Relaxed structures from a DFT study of interstitial Al in LiTaO3 (R3c)

They can include metastable forms and reference structures, such as a clean host or a free molecule. Learned potentials proposed many of the starting structures, and made any amorphous part.

A periodic cell (AlLi16O48Ta16, charge +3), relaxed in r2SCAN:
81
Lattice="5.1374 -8.8982 0 -5.1374 -8.8982 0 -5.1374 -2.9661 -9.201" pbc="T T T"
Li -10.223 -11.866 -9.19
Li -2.577 -7.393 -9.18
Ta -5.143 -14.759 -8.509
Ta -7.66 -10.37 -8.51
Ta -5.067 -5.887 -8.528
Ta -2.537 -10.366 -8.369
O -4.12 -16.122 -7.554
O -1.619 -14.974 -7.6
O -4.082 -7.208 -7.55
O -4.448 -4.347 -7.562
O -4.152 -19.464 -7.506
O -6.755 -14.992 -7.489
O -4.475 -13.267 -7.508
O -6.658 -11.67 -7.519
O -4.195 -10.553 -7.471
O -6.98 -8.823 -7.533
O -1.887 -8.821 -7.462
O -1.541 -11.693 -7.435
Li -5.104 -17.777 -6.861
Li -7.685 -13.29 -6.934
Li -2.551 -13.328 -6.941
Li -5.062 -8.84 -6.94
Ta -2.55 -16.258 -6.395
Ta -5.132 -11.844 -6.202
Ta 0.091 -11.845 -6.193
Ta -2.543 -7.383 -6.186
O -3.481 -17.503 -5.206
O -3.129 -14.762 -5.238
O -0.799 -13.306 -5.167
O -6.13 -13.197 -5.237
O -3.442 -12.046 -5.24
O -5.782 -10.294 -5.214
O -0.544 -10.306 -5.224
O -3.575 -8.701 -5.238
O -0.921 -7.568 -5.192
O -6.011 -7.39 -5.177
O -3.396 -5.903 -5.176
O -3.416 -3.159 -5.23
Li -2.585 -19.225 -4.624
Li -5.08 -14.816 -4.637
Li -2.493 -10.317 -4.627
Al 0.032 -14.811 -4.38
Li -2.563 -16.245 -3.857
Ta -2.59 -13.254 -3.924
Ta -5.114 -8.937 -3.915
Ta 0.035 -8.867 -3.891
Ta -2.468 -4.397 -3.881
O -1.48 -14.696 -3.046
O 0.899 -13.606 -3.036
O -1.876 -11.765 -2.956
O -4.506 -7.252 -3.046
O -1.652 -17.871 -2.935
O -4.138 -13.529 -2.909
O -4.113 -10.163 -2.908
O 1.056 -10.175 -2.934
O -1.601 -9.057 -2.931
O 0.8 -7.339 -2.936
O -1.505 -5.745 -2.931
O -1.901 -2.901 -2.902
Li 0.058 -11.84 -2.365
Li -2.55 -7.37 -2.355
Li 0.035 -2.941 -2.21
Li 2.61 -7.418 -1.797
Ta -2.511 -10.338 -1.599
Ta 2.589 -10.331 -1.573
Ta 0.058 -5.932 -1.575
Ta 0.025 -14.805 -1.499
O -0.562 -4.374 -0.655
O -0.877 -1.657 -0.667
O -0.966 -16.129 -0.575
O -0.645 -13.263 -0.641
O -3.521 -11.658 -0.647
O 1.578 -11.657 -0.638
O -0.886 -10.535 -0.609
O -3.169 -8.794 -0.644
O 1.986 -8.82 -0.559
O -0.957 -7.234 -0.629
O -3.454 -6.082 -0.623
O 1.695 -6.148 -0.581
Li -2.493 -4.373 -0.151
Li 0.053 -8.851 -0.005

A periodic cell (AlLi16O48Ta16, charge +1), relaxed in r2SCAN:
81
Lattice="5.1374 -8.8982 0 -5.1374 -8.8982 0 -5.1374 -2.9661 -9.201" pbc="T T T"
Li -2.566 -7.42 -9.177
Ta -2.568 -13.351 -9.117
Ta -7.711 -10.385 -8.582
Ta -5.23 -14.91 -8.492
Ta -2.587 -10.267 -8.491
Ta -5.037 -5.976 -8.488
O -1.725 -14.936 -7.679
O -4.374 -13.277 -7.679
O -1.605 -11.817 -7.669
O -4.171 -19.514 -7.505
O -6.857 -15.017 -7.511
O -6.703 -11.649 -7.501
O -7.111 -8.859 -7.518
O -1.874 -8.8 -7.506
O -4.115 -7.32 -7.505
O -4.211 -16.14 -7.437
O -4.169 -10.529 -7.445
O -4.465 -4.467 -7.449
Li -5.168 -8.903 -6.87
Li 0.007 -8.929 -6.863
Li -2.561 -4.433 -6.876
Li -2.565 -13.356 -6.511
Ta -2.594 -16.305 -6.2
Ta -5.102 -11.867 -6.215
Ta -0.009 -11.902 -6.209
Ta -2.568 -7.415 -6.14
Li -7.701 -10.393 -5.753
O -3.557 -17.629 -5.254
O -6.125 -13.212 -5.297
O -5.765 -10.346 -5.266
O -0.668 -10.326 -5.306
O -6.038 -7.595 -5.304
O -3.512 -3.173 -5.252
O -3.193 -14.759 -5.222
O -1.026 -13.186 -5.215
O -3.477 -12.095 -5.22
O -3.556 -8.754 -5.207
O -0.911 -7.604 -5.215
O -3.231 -5.888 -5.213
Li -5.122 -14.833 -4.606
Li -0.008 -14.832 -4.605
Li -2.563 -10.404 -4.606
Ta -5.14 -8.899 -3.919
Ta -0.014 -8.911 -3.913
Ta -2.565 -4.452 -3.92
Ta -2.574 -13.352 -3.832
O -1.669 -17.896 -3.035
O 0.911 -10.288 -3.009
O -1.821 -2.96 -3.03
O -1.571 -14.68 -2.913
O -4.228 -13.542 -2.917
O 0.936 -13.542 -2.922
O -1.912 -11.807 -2.925
O -4.157 -10.215 -2.918
O -1.657 -9.111 -2.94
O -4.5 -7.358 -2.943
O 0.644 -7.38 -2.935
O -1.564 -5.775 -2.933
Al 2.568 -10.385 -2.457
Li -2.578 -7.425 -2.385
Li 0.047 -11.859 -2.223
Li 2.546 -7.484 -2.217
Li -0.051 -2.935 -2.218
Ta -0.003 -14.843 -1.624
Ta -2.566 -10.394 -1.619
Ta -0.003 -5.932 -1.622
O -0.994 -16.134 -0.617
O -0.686 -13.31 -0.623
O -3.534 -11.739 -0.614
O -0.947 -10.591 -0.614
O -3.212 -8.849 -0.647
O -0.992 -7.255 -0.631
O -3.493 -6.133 -0.638
O 1.656 -6.094 -0.616
O -0.626 -4.413 -0.626
O 1.519 -11.885 -0.528
O 1.798 -8.718 -0.53
O -0.736 -1.639 -0.534
Li -0.081 -8.892 -0.01
Li -5.081 -8.838 -0.012
Li -2.532 -4.532 -0.008

A periodic cell (AlLi38O114Ta38, charge +3), relaxed in r2SCAN:
191
Lattice="7.706 10.3812 4.6005 12.8434 -1.483 -4.6005 -5.1374 11.8642 -4.6005" pbc="T T T"
O 8.363 8.984 -7.544
O 6.155 10.556 -7.536
O 8.59 11.778 -7.54
Li 5.139 8.914 -6.871
Li 10.273 8.894 -6.847
Li 7.699 13.315 -6.421
Ta 10.245 5.939 -6.209
Ta 2.566 10.39 -6.172
Ta 7.707 10.389 -6.182
Ta 10.273 14.83 -6.111
O 11.974 5.71 -5.273
O 9.611 16.366 -5.251
O 11.921 0.251 -5.197
O 12.226 2.989 -5.229
O 9.282 4.619 -5.214
O 6.788 5.714 -5.222
O 4.508 7.473 -5.228
O 9.643 7.459 -5.222
O 1.573 9.074 -5.206
O 6.711 9.08 -5.224
O 11.837 9.072 -5.224
O -0.931 10.194 -5.208
O 4.218 10.181 -5.222
O 9.356 10.176 -5.237
O 1.928 11.933 -5.232
O 7.079 11.919 -5.192
O 12.195 11.934 -5.241
O 4.133 13.511 -5.226
O 9.271 13.506 -5.212
O 6.797 14.607 -5.207
O 11.924 14.644 -5.243
O 11.836 17.954 -5.24
Li 10.269 2.966 -4.623
Li 2.58 7.42 -4.586
Li 7.706 7.413 -4.581
Li 12.842 7.441 -4.578
Li 10.286 11.848 -4.565
Li 0.018 11.871 -4.574
Li 5.138 11.866 -4.574
Li 7.683 16.322 -4.566
Li 12.859 16.332 -4.593
Ta 10.274 0.011 -3.878
Li 12.817 1.514 -3.87
Ta 7.705 4.441 -3.879
Ta 12.78 4.513 -3.928
Ta 0.001 8.905 -3.871
Ta 5.141 8.911 -3.889
Ta 10.283 8.9 -3.882
Ta -2.579 13.274 -3.918
Ta 2.56 13.348 -3.872
Ta 12.859 13.338 -3.87
Ta 10.279 17.823 -3.875
Ta 15.417 17.823 -3.889
Ta 7.687 13.347 -3.79
O 13.892 3.064 -3.063
O -1.964 14.969 -3.064
O 3.568 3.131 -2.951
O 3.222 5.991 -2.952
O 8.655 -0.176 -2.907
O 5.76 1.538 -2.904
O 11.036 1.538 -2.932
O 8.74 3.12 -2.93
O 11.226 4.249 -2.912
O 6.054 4.253 -2.897
O 8.35 5.972 -2.916
O 13.503 5.97 -2.939
O 0.998 7.572 -2.894
O 6.148 7.586 -2.935
O 11.284 7.572 -2.935
O -1.644 8.696 -2.919
O 3.495 8.679 -2.909
O 8.625 8.681 -2.917
O 13.759 8.687 -2.928
O 0.632 10.445 -2.917
O 5.77 10.442 -2.921
O 10.918 10.43 -2.929
O 16.054 10.42 -2.913
O 3.558 12.033 -2.916
O 8.699 12.015 -2.897
O 13.851 12.023 -2.92
O -1.598 12.052 -2.902
O 0.903 13.141 -2.934
O 11.198 13.136 -2.935
O 16.33 13.144 -2.923
O 6.04 13.162 -2.89
O 3.199 14.89 -2.933
O 8.365 14.885 -2.905
O 13.488 14.883 -2.935
O 0.979 16.474 -2.933
O 6.146 16.485 -2.927
O 11.283 16.49 -2.934
O 16.422 16.486 -2.919
O 3.477 17.591 -2.939
O 8.63 17.6 -2.934
O 13.779 17.607 -2.92
O 10.925 19.347 -2.933
Li -0.03 5.938 -2.353
Li 7.699 1.493 -2.265
Li 10.274 5.941 -2.251
Li 15.421 5.924 -2.306
Li 5.133 5.97 -2.347
Li 2.563 10.379 -2.269
Li 7.699 10.377 -2.274
Li 12.846 10.378 -2.27
Li -0.021 14.828 -2.313
Li 10.291 14.838 -2.284
Li 15.401 14.833 -2.268
Li 5.123 14.85 -2.281
Li 7.713 19.287 -2.269
Ta 5.132 2.955 -1.605
Ta 10.276 2.955 -1.57
Ta 2.584 7.423 -1.602
Ta 7.716 7.416 -1.609
Ta 12.846 7.416 -1.579
Ta 17.972 7.429 -1.574
Ta 0.019 11.873 -1.563
Ta 5.115 11.854 -1.566
Ta 10.289 11.86 -1.578
Ta 15.423 11.864 -1.576
Ta 2.542 16.322 -1.596
Ta 7.711 16.338 -1.579
Ta 12.858 16.331 -1.599
Ta 5.152 20.758 -1.6
O 1.894 0.1 -0.653
O 6.66 6.051 -0.66
O 4.103 1.646 -0.639
O 6.748 2.784 -0.609
O 1.661 2.974 -0.583
O 4.268 4.45 -0.594
O 9.652 4.49 -0.624
O 1.719 5.931 -0.588
O 11.832 6.102 -0.628
O 4.23 7.207 -0.64
O 9.336 7.198 -0.622
O 14.495 7.211 -0.631
O 1.923 8.908 -0.606
O 7.059 8.932 -0.615
O 12.205 8.946 -0.621
O 17.369 8.971 -0.621
O 4.115 10.53 -0.622
O 9.273 10.54 -0.624
O 14.421 10.547 -0.612
O 1.648 11.656 -0.613
O 6.771 11.652 -0.617
O 11.933 11.655 -0.622
O 17.081 11.663 -0.627
O 4.476 13.397 -0.622
O 9.642 13.402 -0.643
O 14.775 13.39 -0.608
O 1.561 14.999 -0.627
O 6.692 15.014 -0.632
O 11.847 14.996 -0.644
O 4.207 16.122 -0.636
O 9.363 16.127 -0.641
O 1.934 17.861 -0.629
O 7.069 17.866 -0.622
O 4.139 19.464 -0.619
O 1.647 20.555 -0.629
Li 7.709 13.361 -0.097
Li 7.724 4.44 0.021
Li 5.124 8.911 0.023
Li 10.275 8.896 0.02
Li 15.416 8.902 0.033
Li 20.514 8.902 -0.01
Li 2.564 13.348 0.036
Li 12.843 13.347 0.013
Li 5.143 17.818 0.014
Al 2.56 4.441 0.21
Ta 10.272 5.933 0.722
Ta 5.191 5.966 0.683
Ta 2.565 10.377 0.733
Ta 7.705 10.355 0.696
Ta 12.85 10.372 0.71
Ta 10.31 14.848 0.671
Ta 5.093 14.87 0.67
O 3.411 5.65 1.537
O 6.126 13.506 1.637
O 8.614 14.664 1.606
O 5.765 7.444 1.687
O 10.913 7.474 1.686
O 3.581 9.055 1.679
O 8.708 9.064 1.68
O 13.861 9.067 1.68
O 6.067 10.171 1.682
O 11.202 10.172 1.674
O 8.39 11.914 1.658
O 5.769 16.362 1.667
Li 10.32 11.86 2.249
Li 7.716 7.418 2.345
Li 5.126 11.861 2.321
Ta 7.685 13.374 2.811

A periodic cell (AlLi16O48Ta16, charge +3), relaxed in r2SCAN:
81
Lattice="5.1374 -8.8982 0 -5.1374 -8.8982 0 -5.1374 -2.9661 -9.201" pbc="T T T"
Li -2.614 -16.337 -9.14
Li -5.111 -11.894 -9.142
Li -0.006 -11.867 -9.145
Li -2.562 -7.375 -9.137
Ta -5.139 -14.84 -8.717
Ta -7.733 -10.421 -8.419
Ta -2.536 -10.391 -8.417
Ta -5.16 -5.904 -8.421
O -4.24 -19.5 -7.461
O -4.14 -16.087 -7.525
O -6.72 -15.082 -7.521
O -4.56 -13.352 -7.518
O -1.556 -11.723 -7.46
O -4.201 -10.637 -7.465
O -7.111 -8.854 -7.466
O -4.115 -7.226 -7.463
O -4.491 -4.391 -7.461
O -1.647 -15.003 -7.413
O -6.743 -11.73 -7.419
O -1.895 -8.878 -7.42
Li -5.093 -17.786 -6.961
Li -7.716 -13.407 -6.975
Li -2.609 -13.311 -6.954
Li -5.147 -8.907 -6.846
Li -5.136 -14.848 -6.309
Ta -2.593 -16.348 -6.181
Ta -5.11 -11.882 -6.18
Ta -0.002 -11.874 -6.153
Ta -2.588 -7.394 -6.181
O -3.618 -17.637 -5.204
O -1.018 -13.223 -5.183
O -3.479 -12.115 -5.203
O -5.765 -10.37 -5.191
O -0.669 -10.322 -5.18
O -3.556 -8.713 -5.181
O -6.104 -7.631 -5.183
O -3.189 -5.855 -5.21
O -3.474 -3.167 -5.171
O -3.513 -14.861 -5.124
O -5.943 -13.41 -5.12
O -0.841 -7.346 -5.118
Li -2.552 -19.254 -4.579
Li -2.604 -10.386 -4.596
Li -5.126 -5.966 -4.578
Al -0.005 -5.939 -4.094
Ta -2.51 -13.339 -3.863
Ta -0.025 -8.97 -3.866
Ta -5.14 -8.909 -3.883
Ta -2.62 -4.408 -3.861
O -1.653 -18.002 -2.9
O -1.57 -14.702 -2.914
O -4.255 -13.644 -2.916
O 0.951 -13.578 -2.879
O -1.959 -11.847 -2.878
O -4.147 -10.234 -2.896
O 0.996 -10.19 -2.88
O -1.673 -9.102 -2.912
O -4.49 -7.376 -2.906
O 0.583 -7.306 -2.917
O -1.482 -5.768 -2.918
O -1.906 -2.91 -2.918
Li -0.003 -11.873 -2.371
Li -2.559 -7.4 -2.293
Li 2.534 -7.412 -2.294
Li 0.005 -2.999 -2.286
Ta 0.005 -14.912 -1.569
Ta -2.639 -10.363 -1.568
Ta 2.62 -10.343 -1.568
Ta -0.003 -5.941 -1.355
O -0.675 -13.322 -0.667
O 1.588 -11.725 -0.666
O -0.93 -10.561 -0.658
O -1.005 -16.172 -0.563
O -3.597 -11.696 -0.578
O -3.228 -8.855 -0.565
O 1.942 -8.843 -0.585
O -3.5 -6.171 -0.578
O -0.923 -1.686 -0.557
O -0.985 -7.297 -0.512
O 1.661 -6.105 -0.509
O -0.691 -4.408 -0.517

A periodic cell (AlLi16O48Ta16, charge +3), relaxed in HSE06:
81
Lattice="5.1374 -8.8982 0 -5.1374 -8.8982 0 -5.1374 -2.9661 -9.201" pbc="T T T"
Li -2.576 -7.394 -9.192
Ta -5.148 -14.76 -8.507
Ta -7.661 -10.37 -8.509
Ta -5.067 -5.889 -8.526
Ta -2.535 -10.368 -8.374
O -1.61 -14.983 -7.599
O -4.463 -4.351 -7.561
O -4.141 -19.475 -7.506
O -4.116 -16.106 -7.548
O -6.745 -15.002 -7.488
O -4.491 -13.271 -7.507
O -6.656 -11.654 -7.514
O -4.182 -10.565 -7.472
O -6.996 -8.825 -7.529
O -1.906 -8.824 -7.463
O -4.082 -7.195 -7.549
O -1.537 -11.676 -7.433
Li -2.551 -13.329 -6.953
Li -5.062 -8.845 -6.953
Li -5.107 -17.78 -6.871
Li -7.687 -13.293 -6.946
Ta -2.55 -16.253 -6.392
Ta -5.129 -11.844 -6.205
Ta 0.094 -11.848 -6.191
Ta -2.549 -7.387 -6.183
O -3.477 -17.485 -5.2
O -3.116 -14.764 -5.231
O -0.798 -13.297 -5.161
O -6.13 -13.181 -5.234
O -3.45 -12.059 -5.239
O -5.763 -10.297 -5.214
O -0.527 -10.31 -5.221
O -3.579 -8.691 -5.235
O -0.934 -7.58 -5.191
O -6.019 -7.391 -5.166
O -3.388 -5.904 -5.17
O -3.422 -3.165 -5.231
Li -2.583 -19.225 -4.634
Li -5.082 -14.822 -4.647
Li -2.491 -10.319 -4.634
Al 0.032 -14.81 -4.372
Li -2.563 -16.246 -3.866
Ta -2.589 -13.258 -3.921
Ta -5.117 -8.934 -3.912
Ta 0.039 -8.867 -3.891
Ta -2.469 -4.399 -3.883
O -1.473 -14.683 -3.038
O 0.907 -13.612 -3.032
O -1.894 -11.768 -2.953
O -4.516 -7.249 -3.04
O -1.641 -17.884 -2.932
O -4.126 -13.538 -2.908
O 1.058 -10.16 -2.929
O -4.114 -10.141 -2.903
O -1.586 -9.067 -2.928
O 0.782 -7.34 -2.931
O -1.503 -5.729 -2.927
O -1.92 -2.907 -2.901
Li 0.053 -11.84 -2.373
Li -2.544 -7.372 -2.363
Li 0.032 -2.942 -2.221
Li 2.607 -7.425 -1.804
Ta -2.514 -10.337 -1.601
Ta 2.587 -10.335 -1.572
Ta 0.06 -5.93 -1.575
Ta 0.027 -14.804 -1.497
O -0.548 -4.376 -0.655
O -0.89 -1.67 -0.664
O -0.966 -16.114 -0.575
O -0.627 -13.266 -0.638
O -3.525 -11.641 -0.646
O 1.575 -11.642 -0.633
O -0.901 -10.544 -0.606
O -3.151 -8.798 -0.641
O 2 -8.824 -0.558
O -0.957 -7.215 -0.621
O 1.686 -6.157 -0.58
O -3.462 -6.092 -0.621
Li -2.491 -4.374 -0.161
Li -5.085 -8.904 -0.002
Li 0.052 -8.852 -0.017

A periodic cell (AlLi16O48Ta16, charge +2, net moment 1 μB), relaxed in HSE06:
81
Lattice="5.1374 -8.8982 0 -5.1374 -8.8982 0 -5.1374 -2.9661 -9.201" pbc="T T T"
Li -7.707 -16.292 -9.19
Ta -5.136 -14.773 -8.543
Ta -7.663 -10.366 -8.51
Ta -5.066 -5.885 -8.523
Ta -2.525 -10.396 -8.397
O -1.611 -14.982 -7.596
O -4.449 -4.354 -7.557
O -4.144 -19.469 -7.507
O -4.113 -16.116 -7.545
O -6.748 -15.008 -7.505
O -4.511 -13.29 -7.498
O -6.67 -11.657 -7.52
O -4.197 -10.574 -7.468
O -6.989 -8.826 -7.522
O -4.091 -7.192 -7.544
O -1.522 -11.702 -7.447
O -1.963 -8.857 -7.397
Li -2.569 -13.329 -6.98
Li -7.666 -13.304 -6.942
Li -5.037 -8.855 -6.949
Li -0.002 -8.88 -6.873
Ta -2.556 -16.258 -6.39
Ta 0.095 -11.85 -6.189
Ta -5.113 -11.834 -6.243
Ta -2.52 -7.374 -6.211
O -3.468 -17.492 -5.191
O -3.121 -14.765 -5.231
O -0.797 -13.295 -5.159
O -6.141 -13.182 -5.22
O -3.438 -12.058 -5.241
O -5.768 -10.288 -5.204
O -0.534 -10.311 -5.225
O -3.589 -8.65 -5.186
O -0.906 -7.584 -5.201
O -6.023 -7.385 -5.158
O -3.393 -5.886 -5.154
O -3.427 -3.149 -5.228
Li -5.086 -14.818 -4.66
Li -2.5 -10.296 -4.661
Li -2.566 -19.23 -4.606
Al 0.032 -14.81 -4.366
Li -2.543 -16.26 -3.858
Ta -2.594 -13.253 -3.926
Ta -5.109 -8.948 -3.942
Ta 0.037 -8.864 -3.896
Ta -2.457 -4.414 -3.905
O -1.483 -14.674 -3.038
O 0.901 -13.599 -3.021
O -4.541 -7.239 -3.008
O -1.661 -17.876 -2.922
O -4.129 -13.534 -2.906
O -1.89 -11.77 -2.947
O -4.11 -10.15 -2.9
O 1.046 -10.164 -2.933
O -1.59 -9.063 -2.934
O 0.781 -7.341 -2.931
O -1.5 -5.739 -2.923
O -1.932 -2.912 -2.898
Li 0.066 -11.846 -2.357
Li -2.555 -7.372 -2.377
Li 0.015 -2.939 -2.23
Li 2.618 -7.448 -1.797
Ta -2.52 -10.339 -1.608
Ta 2.604 -10.323 -1.603
Ta 0.064 -5.932 -1.574
Ta 0.041 -14.807 -1.515
O -0.547 -4.374 -0.654
O -0.88 -1.672 -0.664
O -0.638 -13.267 -0.638
O -3.521 -11.641 -0.64
O 1.574 -11.639 -0.629
O -0.898 -10.54 -0.617
O -3.151 -8.797 -0.643
O 1.986 -8.838 -0.557
O -0.952 -7.216 -0.617
O 1.688 -6.155 -0.584
O -3.45 -6.089 -0.618
O -0.959 -16.092 -0.547
Li -2.497 -4.356 -0.182
Li -5.087 -8.902 -0.008
Li 0.061 -8.861 -0.01

A periodic cell (AlLi16O48Ta16, charge +1), relaxed in HSE06:
81
Lattice="5.1374 -8.8982 0 -5.1374 -8.8982 0 -5.1374 -2.9661 -9.201" pbc="T T T"
Ta -2.568 -13.348 -9.11
Ta -5.226 -14.92 -8.484
Ta -7.71 -10.382 -8.547
Ta -2.604 -10.263 -8.487
Ta -5.025 -5.964 -8.485
O -1.709 -14.947 -7.684
O -4.392 -13.286 -7.676
O -1.607 -11.803 -7.678
O -4.184 -19.531 -7.527
O -6.848 -15.02 -7.505
O -6.682 -11.648 -7.523
O -7.116 -8.846 -7.537
O -1.876 -8.811 -7.503
O -4.116 -7.314 -7.507
O -4.228 -16.134 -7.415
O -4.154 -10.516 -7.415
O -4.46 -4.49 -7.42
Li -5.159 -8.889 -6.857
Li -0.001 -8.924 -6.854
Li -2.554 -4.439 -6.856
Li -2.566 -13.352 -6.492
Ta -2.592 -16.304 -6.209
Ta -5.111 -11.86 -6.215
Ta -0.007 -11.898 -6.214
Ta -2.569 -7.417 -6.16
Li -7.703 -10.398 -5.513
O -3.565 -17.614 -5.266
O -6.134 -13.199 -5.31
O -5.757 -10.352 -5.266
O -0.657 -10.333 -5.315
O -6.048 -7.608 -5.315
O -3.52 -3.188 -5.261
O -3.171 -14.766 -5.232
O -1.036 -13.166 -5.229
O -3.494 -12.113 -5.226
O -3.562 -8.738 -5.212
O -0.928 -7.617 -5.21
O -3.215 -5.9 -5.206
Li -5.129 -14.837 -4.629
Li -2.571 -10.392 -4.631
Li -5.139 -5.93 -4.63
Ta -5.136 -8.888 -3.916
Ta -0.019 -8.908 -3.913
Ta -2.558 -4.461 -3.915
Ta -2.572 -13.35 -3.833
O -1.667 -17.904 -3.055
O 0.926 -10.29 -3.05
O -1.823 -2.956 -3.049
O -1.556 -14.657 -2.919
O -4.212 -13.573 -2.922
O 0.957 -13.543 -2.914
O -1.94 -11.811 -2.926
O -4.16 -10.196 -2.915
O -1.646 -9.125 -2.938
O -4.508 -7.359 -2.942
O 0.638 -7.403 -2.923
O -1.553 -5.768 -2.936
Al 2.571 -10.383 -2.443
Li -2.572 -7.421 -2.393
Li 0.05 -11.848 -2.256
Li 2.56 -7.47 -2.252
Li -0.043 -2.939 -2.25
Ta 0 -14.843 -1.617
Ta -2.567 -10.383 -1.611
Ta -0.01 -5.935 -1.614
O -1.013 -16.123 -0.635
O -0.673 -13.32 -0.616
O -3.542 -11.726 -0.62
O -0.951 -10.613 -0.626
O -3.192 -8.855 -0.634
O -1.005 -7.239 -0.629
O -3.507 -6.151 -0.628
O 1.644 -6.104 -0.614
O -0.611 -4.411 -0.638
O 1.521 -11.89 -0.484
O 1.779 -8.724 -0.481
O -0.733 -1.629 -0.487
Li -0.098 -8.897 -0.057
Li -5.084 -8.821 -0.06
Li -2.524 -4.534 -0.062
Li -2.571 -13.347 -0.007

A periodic cell (AlLi16O48Ta16, charge +3), relaxed in DD-RSH-CAM:
81
Lattice="5.1374 -8.8982 0 -5.1374 -8.8982 0 -5.1374 -2.9661 -9.201" pbc="T T T"
Ta -5.148 -14.761 -8.505
Ta -7.659 -10.368 -8.507
Ta -5.068 -5.889 -8.529
Ta -2.534 -10.369 -8.374
O -1.599 -14.996 -7.594
O -4.478 -4.354 -7.56
O -4.13 -19.491 -7.503
O -4.107 -16.087 -7.539
O -6.736 -15.016 -7.484
O -4.508 -13.272 -7.504
O -6.648 -11.638 -7.511
O -4.17 -10.58 -7.469
O -7.014 -8.825 -7.52
O -1.925 -8.827 -7.459
O -4.078 -7.182 -7.549
O -1.53 -11.661 -7.429
Li -7.686 -13.293 -6.956
Li -2.551 -13.328 -6.962
Li -5.062 -8.847 -6.964
Li -5.109 -17.78 -6.877
Ta -2.547 -16.248 -6.389
Ta 0.095 -11.853 -6.191
Ta -5.127 -11.842 -6.205
Ta -2.556 -7.389 -6.183
O -3.479 -17.466 -5.191
O -3.105 -14.769 -5.224
O -0.791 -13.297 -5.153
O -6.138 -13.165 -5.231
O -3.459 -12.076 -5.236
O -5.744 -10.298 -5.209
O -0.508 -10.316 -5.219
O -3.586 -8.68 -5.235
O -0.95 -7.594 -5.188
O -6.024 -7.385 -5.151
O -3.39 -5.911 -5.163
O -3.429 -3.175 -5.232
Li -5.086 -14.824 -4.656
Li -2.582 -19.224 -4.643
Li -2.49 -10.32 -4.641
Al 0.033 -14.808 -4.366
Li -2.564 -16.244 -3.869
Ta -2.586 -13.26 -3.924
Ta -5.116 -8.928 -3.916
Ta 0.039 -8.868 -3.894
Ta -2.474 -4.4 -3.887
O -1.459 -14.672 -3.045
O 0.909 -13.627 -3.037
O -1.913 -11.771 -2.95
O -4.528 -7.243 -3.047
O -1.632 -17.895 -2.932
O -4.111 -13.553 -2.906
O -4.108 -10.117 -2.898
O 1.063 -10.144 -2.928
O -1.573 -9.081 -2.924
O 0.766 -7.343 -2.931
O -1.498 -5.712 -2.927
O -1.942 -2.914 -2.898
Li 0.051 -11.839 -2.382
Li -2.541 -7.371 -2.372
Li 0.031 -2.941 -2.228
Li 2.606 -7.428 -1.806
Ta -2.513 -10.336 -1.602
Ta 2.585 -10.337 -1.574
Ta 0.059 -5.928 -1.577
Ta 0.03 -14.803 -1.498
O -0.532 -4.377 -0.654
O -0.901 -1.684 -0.663
O -0.974 -16.1 -0.577
O -0.609 -13.27 -0.633
O -3.533 -11.624 -0.644
O 1.568 -11.626 -0.629
O -0.913 -10.56 -0.6
O -3.131 -8.8 -0.634
O 2.017 -8.826 -0.558
O -0.963 -7.197 -0.617
O 1.677 -6.172 -0.582
O -3.473 -6.105 -0.618
Li -2.491 -4.372 -0.17
Li -2.578 -13.327 0
Li -5.084 -8.905 -0.011
Li 0.052 -8.852 -0.027

A periodic cell (AlLi16O48Ta16, charge +1), relaxed in DD-RSH-CAM:
81
Lattice="5.1374 -8.8982 0 -5.1374 -8.8982 0 -5.1374 -2.9661 -9.201" pbc="T T T"
Ta -2.567 -13.349 -9.113
Ta -7.709 -10.381 -8.557
Ta -5.229 -14.922 -8.477
Ta -2.603 -10.261 -8.477
Ta -5.021 -5.967 -8.477
O -1.698 -14.968 -7.689
O -4.418 -13.285 -7.681
O -1.592 -11.782 -7.682
O -4.17 -19.552 -7.528
O -6.842 -15.031 -7.493
O -6.671 -11.628 -7.525
O -7.14 -8.848 -7.539
O -1.889 -8.811 -7.492
O -4.111 -7.303 -7.494
O -4.235 -16.121 -7.4
O -4.139 -10.517 -7.403
O -4.467 -4.502 -7.405
Li -5.158 -8.891 -6.854
Li -0.001 -8.925 -6.85
Li -2.554 -4.44 -6.854
Li -2.566 -13.353 -6.486
Ta -2.592 -16.308 -6.214
Ta -5.111 -11.857 -6.218
Ta -0.005 -11.895 -6.217
Ta -2.569 -7.42 -6.159
Li -7.703 -10.398 -5.502
O -3.57 -17.602 -5.266
O -6.145 -13.18 -5.31
O -5.744 -10.353 -5.267
O -0.636 -10.333 -5.314
O -6.06 -7.626 -5.314
O -3.526 -3.198 -5.262
O -3.149 -14.767 -5.239
O -1.046 -13.146 -5.235
O -3.506 -12.131 -5.232
O -3.569 -8.72 -5.202
O -0.94 -7.63 -5.201
O -3.197 -5.902 -5.197
Li -5.129 -14.835 -4.641
Li -2.57 -10.395 -4.644
Li -5.142 -5.932 -4.642
Ta -5.135 -8.89 -3.919
Ta -0.018 -8.906 -3.914
Ta -2.559 -4.46 -3.914
Ta -2.572 -13.349 -3.845
O -1.659 -17.919 -3.057
O -1.841 -2.955 -3.052
O 0.933 -10.274 -3.05
O -1.539 -14.632 -2.925
O -4.198 -13.599 -2.927
O 0.972 -13.55 -2.907
O -1.97 -11.811 -2.93
O -4.162 -10.178 -2.907
O -1.634 -9.141 -2.936
O -4.53 -7.361 -2.94
O 0.623 -7.412 -2.914
O -1.544 -5.748 -2.936
Al 2.57 -10.384 -2.458
Li -2.573 -7.421 -2.412
Li 0.054 -11.837 -2.263
Li 2.567 -7.482 -2.258
Li -0.057 -2.941 -2.257
Ta -0.002 -14.838 -1.616
Ta -2.568 -10.387 -1.614
Ta -0.006 -5.933 -1.615
O -1.026 -16.103 -0.641
O -0.66 -13.323 -0.609
O -3.544 -11.711 -0.611
O -0.962 -10.633 -0.633
O -3.175 -8.859 -0.635
O -1.011 -7.222 -0.631
O -3.519 -6.164 -0.63
O 1.634 -6.114 -0.607
O -0.588 -4.41 -0.644
O 1.521 -11.885 -0.454
O 1.786 -8.726 -0.452
O -0.737 -1.632 -0.456
Li -0.099 -8.903 -0.077
Li -5.088 -8.816 -0.08
Li -2.519 -4.534 -0.081
Li -2.57 -13.348 -0.031
